Relaxed structures: Ti2VSi2Ge

One point defect at a time was put into Ti2VSi2Ge: Si vacancy; V-on-Ge antisite. The perfect cell has 36 atoms. Its lattice was held, and the atoms relaxed.

A neutral Si vacancy in Ti2VSi2Ge (Cmmm), 36-atom cell, relaxed in r2SCAN:
35
Lattice="0 -1.7753 6.4707 0 -7.1011 0 11.2001 0 0" pbc="T T T"
V 0.073 -7.098 0.218
Ti 3.557 -7.102 0.213
Ti 7.58 -7.095 0.218
Ge 5.579 -5.331 0.227
Si 9.462 -5.338 0.176
Ti 3.625 -3.552 0.215
Ti 7.591 -3.558 0.21
V 11.19 -3.551 0.158
Ge 5.586 -1.772 0.241
Si 9.455 -1.761 0.232
Si 1.744 -5.295 0.343
Si 1.738 -1.802 0.341
Ge 5.565 -7.101 2.376
Si 9.539 -7.101 2.376
Ti 3.576 -5.301 2.372
Ti 7.621 -5.336 2.377
V 11.193 -5.269 2.375
Si 1.739 -3.551 2.376
Ge 5.604 -3.551 2.376
Si 9.459 -3.551 2.376
Ti 3.576 -1.8 2.38
Ti 7.621 -1.765 2.375
V 11.193 -1.832 2.376
Si 1.738 -5.299 4.411
Si 1.744 -1.806 4.409
V 0.073 -7.105 4.533
Ti 3.557 -7.101 4.539
Ti 7.58 -7.108 4.534
Ge 5.586 -5.329 4.511
Si 9.455 -5.341 4.519
Ti 3.625 -3.549 4.537
Ti 7.591 -3.543 4.542
Ge 5.579 -1.77 4.525
V 11.19 -3.55 4.594
Si 9.462 -1.763 4.576

A neutral Si vacancy in Ti2VSi2Ge (Cmmm), 36-atom cell, relaxed in PBEsol:
35
Lattice="0 -1.763 6.4224 0 -7.052 0 11.1659 0 0" pbc="T T T"
Si 9.437 -5.301 0.147
Ti 3.572 -7.054 0.222
Ti 7.562 -7.05 0.226
Si 1.732 -5.272 0.165
Ge 5.569 -5.29 0.225
Ti 3.614 -3.527 0.22
Ti 7.582 -3.529 0.225
Si 1.724 -1.781 0.188
Ge 5.575 -1.764 0.236
Si 9.431 -1.751 0.202
V 0.031 -7.05 0.314
V 11.138 -3.53 0.265
V 0.077 -5.332 2.34
Ge 5.544 -7.052 2.358
Si 9.452 -7.052 2.358
Ti 3.539 -5.288 2.354
Ti 7.566 -5.292 2.358
Si 1.744 -3.526 2.358
Ge 5.555 -3.526 2.358
Si 9.479 -3.526 2.358
Ti 3.539 -1.764 2.362
Ti 7.566 -1.76 2.358
V 0.077 -1.72 2.376
V 0.031 -7.054 4.402
Ti 7.562 -7.054 4.49
Ti 3.572 -7.049 4.494
Si 1.724 -5.271 4.528
Ge 5.575 -5.288 4.48
Si 9.431 -5.301 4.514
Ti 3.614 -3.525 4.496
Ti 7.582 -3.523 4.491
V 11.138 -3.522 4.451
Ge 5.569 -1.762 4.491
Si 1.732 -1.78 4.552
Si 9.437 -1.751 4.569

A neutral V-on-Ge antisite in Ti2VSi2Ge (Cmmm), 36-atom cell, relaxed in r2SCAN:
{"group": "P2/m", "cell": {"a": 6.71, "b": 11.2, "c": 7.101, "beta": 105.34}, "sites": [["Ge", "1e", 0.5, 0.5, 0], ["Ge", "2n", 0.1839, 0.5, 0.6604], ["Ge", "2n", 0.1966, 0.5, 0.1842], ["Si", "2j", 0.5, 0.1567, 0], ["Si", "2l", 0.5, 0.1554, 0.5], ["Si", "4o", 0.1674, 0.1574, 0.1645], ["Si", "4o", 0.1678, 0.1564, 0.669], ["Ti", "4o", 0.1623, 0.3278, 0.9174], ["Ti", "4o", 0.1661, 0.3203, 0.415], ["Ti", "4o", 0.4974, 0.3203, 0.7489], ["V", "1h", 0.5, 0.5, 0.5], ["V", "2m", 0.1615, 0, 0.4126], ["V", "2m", 0.1648, 0, 0.918], ["V", "2m", 0.4997, 0, 0.7503]]}

A neutral V-on-Ge antisite in Ti2VSi2Ge (Cmmm), 36-atom cell, relaxed in PBEsol:
{"group": "P2/m", "cell": {"a": 6.66, "b": 11.166, "c": 7.052, "beta": 105.35}, "sites": [["Ge", "1e", 0.5, 0.5, 0], ["Ge", "2n", 0.1824, 0.5, 0.6599], ["Ge", "2n", 0.1927, 0.5, 0.1836], ["Si", "2j", 0.5, 0.1575, 0], ["Si", "2l", 0.5, 0.1552, 0.5], ["Si", "4o", 0.1694, 0.1578, 0.1648], ["Si", "4o", 0.17, 0.1561, 0.6696], ["Ti", "4o", 0.162, 0.3281, 0.9173], ["Ti", "4o", 0.1659, 0.3204, 0.4151], ["Ti", "4o", 0.4973, 0.3214, 0.7484], ["V", "1h", 0.5, 0.5, 0.5], ["V", "2m", 0.1593, 0, 0.4108], ["V", "2m", 0.1632, 0, 0.9186], ["V", "2m", 0.4995, 0, 0.7519]]}
